Relaxed structures: Hf3ZrC4

Films of Hf3ZrC4 with (110) faces were cut to different thicknesses. Each has the bulk's composition, and bare surfaces. Indices refer to the conventional cell of the ordered crystal (P4/mmm). On the cubic axes of the simpler crystal in which Zr and Hf aren't told apart, (110) is of the type {100}. The in-plane lattice was held at the bulk's, and all atoms relaxed.

The (110) surface of Hf3ZrC4 (P4/mmm), 4.6 Å film, relaxed in r2SCAN:
16
Lattice="9.3179 0 0 0 4.6581 0 0 0 15.3112" pbc="T T F"
C 0 0 6.544
C 4.659 0 6.549
Zr 4.659 2.329 6.534
Hf 2.319 0 6.573
Hf 6.999 0 6.573
Hf 0 2.329 6.563
C 2.311 2.329 6.55
C 7.007 2.329 6.55
Hf 0 0 8.748
Hf 2.319 2.329 8.738
Hf 6.999 2.329 8.738
C 2.311 0 8.761
Zr 4.659 0 8.777
C 7.007 0 8.761
C 0 2.329 8.767
C 4.659 2.329 8.762

The (110) surface of Hf3ZrC4 (P4/mmm), 4.6 Å film, relaxed in PBEsol:
16
Lattice="9.2465 0 0 0 4.6224 0 0 0 15.3112" pbc="T T F"
C 0 0 6.541
C 4.623 0 6.549
C 2.295 2.311 6.547
Zr 4.623 2.311 6.542
C 6.951 2.311 6.547
Hf 2.304 0 6.577
Hf 6.943 0 6.577
Hf 0 2.311 6.568
Hf 0 0 8.743
Hf 2.304 2.311 8.734
Hf 6.943 2.311 8.734
C 2.295 0 8.764
Zr 4.623 0 8.769
C 6.951 0 8.764
C 0 2.311 8.77
C 4.623 2.311 8.763

The (110) surface of Hf3ZrC4 (P4/mmm), 6.9 Å film, relaxed in r2SCAN:
24
Lattice="9.3179 0 0 0 4.6581 0 0 0 17.6224" pbc="T T F"
C 0 0 6.521
C 4.659 0 6.494
C 2.309 2.329 6.518
Zr 4.659 2.329 6.536
C 7.009 2.329 6.518
Hf 2.316 0 6.58
Hf 7.002 0 6.58
Hf 0 2.329 6.584
Hf 0 0 8.811
C 2.317 0 8.811
Zr 4.659 0 8.811
C 7.001 0 8.811
C 0 2.329 8.811
Hf 2.33 2.329 8.811
C 4.659 2.329 8.811
Hf 6.988 2.329 8.811
Hf 2.316 0 11.042
Hf 7.002 0 11.042
Hf 0 2.329 11.038
C 0 0 11.101
C 4.659 0 11.128
C 2.309 2.329 11.104
Zr 4.659 2.329 11.086
C 7.009 2.329 11.104

The (110) surface of Hf3ZrC4 (P4/mmm), 6.9 Å film, relaxed in PBEsol:
24
Lattice="9.2465 0 0 0 4.6224 0 0 0 17.6224" pbc="T T F"
C 0 0 6.52
C 4.623 0 6.497
C 2.294 2.311 6.518
C 6.953 2.311 6.518
Hf 2.301 0 6.594
Hf 6.946 0 6.594
Hf 0 2.311 6.598
Zr 4.623 2.311 6.556
Hf 0 0 8.811
C 2.301 0 8.811
Zr 4.623 0 8.811
C 6.946 0 8.811
C 0 2.311 8.811
Hf 2.312 2.311 8.811
C 4.623 2.311 8.811
Hf 6.935 2.311 8.811
Hf 2.301 0 11.028
Hf 6.946 0 11.028
Hf 0 2.311 11.024
C 0 0 11.103
C 4.623 0 11.125
C 2.294 2.311 11.104
Zr 4.623 2.311 11.066
C 6.953 2.311 11.104

The (110) surface of Hf3ZrC4 (P4/mmm), 9.2 Å film, relaxed in r2SCAN:
32
Lattice="9.3179 0 0 0 4.6581 0 0 0 19.9335" pbc="T T F"
C 0 0 6.493
C 4.659 0 6.463
C 2.307 2.329 6.501
Zr 4.659 2.329 6.513
C 7.011 2.329 6.501
Hf 2.312 0 6.573
Hf 7.006 0 6.573
Hf 0 2.329 6.572
Hf 0 0 8.829
C 2.316 0 8.795
Zr 4.659 0 8.81
C 7.002 0 8.795
C 0 2.329 8.805
Hf 2.327 2.329 8.815
C 4.659 2.329 8.784
Hf 6.991 2.329 8.815
C 0 0 11.129
Hf 2.327 0 11.119
C 4.659 0 11.149
Hf 6.991 0 11.119
Hf 0 2.329 11.105
C 2.316 2.329 11.138
Zr 4.659 2.329 11.123
C 7.002 2.329 11.138
Hf 0 0 13.361
C 2.307 0 13.433
Zr 4.659 0 13.421
C 7.011 0 13.433
C 0 2.329 13.441
Hf 2.312 2.329 13.361
Hf 7.006 2.329 13.361
C 4.659 2.329 13.471

The (110) surface of Hf3ZrC4 (P4/mmm), 9.2 Å film, relaxed in PBEsol:
32
Lattice="9.2465 0 0 0 4.6224 0 0 0 19.9335" pbc="T T F"
C 0 0 6.503
C 4.623 0 6.476
C 2.292 2.311 6.506
Zr 4.623 2.311 6.547
C 6.954 2.311 6.506
Hf 2.298 0 6.597
Hf 6.948 0 6.597
Hf 0 2.311 6.598
Hf 0 0 8.838
C 2.3 0 8.808
Zr 4.623 0 8.823
C 6.947 0 8.808
C 0 2.311 8.813
Hf 2.309 2.311 8.828
C 4.623 2.311 8.794
Hf 6.937 2.311 8.828
C 0 0 11.121
Hf 2.309 0 11.106
C 4.623 0 11.139
Hf 6.937 0 11.106
Hf 0 2.311 11.096
C 2.3 2.311 11.126
Zr 4.623 2.311 11.11
C 6.947 2.311 11.126
Hf 0 0 13.335
Hf 2.298 2.311 13.337
Hf 6.948 2.311 13.337
C 2.292 0 13.427
Zr 4.623 0 13.386
C 6.954 0 13.427
C 0 2.311 13.431
C 4.623 2.311 13.458

The (110) surface of Hf3ZrC4 (P4/mmm), 11.6 Å film, relaxed in r2SCAN:
40
Lattice="9.3179 0 0 0 4.6581 0 0 0 22.2447" pbc="T T F"
C 0 0 6.488
C 4.659 0 6.454
C 2.306 2.329 6.486
Zr 4.659 2.329 6.505
C 7.012 2.329 6.486
Hf 2.311 0 6.561
Hf 7.006 0 6.561
Hf 0 2.329 6.566
Hf 0 0 8.822
C 2.314 0 8.782
Zr 4.659 0 8.799
C 7.003 0 8.782
C 0 2.329 8.788
Hf 2.325 2.329 8.812
C 4.659 2.329 8.763
Hf 6.993 2.329 8.812
C 0 0 11.122
Hf 2.324 0 11.122
C 4.659 0 11.122
Hf 6.994 0 11.122
Hf 0 2.329 11.122
C 2.315 2.329 11.122
Zr 4.659 2.329 11.122
C 7.003 2.329 11.122
Hf 0 0 13.422
Zr 4.659 0 13.446
Hf 2.325 2.329 13.433
Hf 6.993 2.329 13.433
C 2.314 0 13.463
C 7.003 0 13.463
C 0 2.329 13.456
C 4.659 2.329 13.482
Hf 2.311 0 15.684
Hf 7.006 0 15.684
Hf 0 2.329 15.679
Zr 4.659 2.329 15.74
C 0 0 15.757
C 4.659 0 15.791
C 2.306 2.329 15.759
C 7.012 2.329 15.759

The (110) surface of Hf3ZrC4 (P4/mmm), 11.6 Å film, relaxed in PBEsol:
40
Lattice="9.2465 0 0 0 4.6224 0 0 0 22.2447" pbc="T T F"
C 0 0 6.503
C 4.623 0 6.472
C 2.292 2.311 6.502
Zr 4.623 2.311 6.543
C 6.955 2.311 6.502
Hf 2.297 0 6.591
Hf 6.949 0 6.591
Hf 0 2.311 6.596
Hf 0 0 8.84
C 2.299 0 8.8
Zr 4.623 0 8.82
C 6.948 0 8.8
C 0 2.311 8.805
Hf 2.308 2.311 8.832
C 4.623 2.311 8.781
Hf 6.939 2.311 8.832
C 0 0 11.122
Hf 2.307 0 11.122
C 4.623 0 11.122
Hf 6.939 0 11.122
Hf 0 2.311 11.122
C 2.299 2.311 11.122
Zr 4.623 2.311 11.122
C 6.947 2.311 11.122
Hf 0 0 13.404
C 2.299 0 13.445
Zr 4.623 0 13.425
C 6.948 0 13.445
C 0 2.311 13.44
Hf 2.308 2.311 13.413
Hf 6.939 2.311 13.413
C 4.623 2.311 13.464
Hf 0 2.311 15.649
C 0 0 15.742
Hf 2.297 0 15.653
Hf 6.949 0 15.653
C 2.292 2.311 15.743
Zr 4.623 2.311 15.702
C 6.955 2.311 15.743
C 4.623 0 15.773
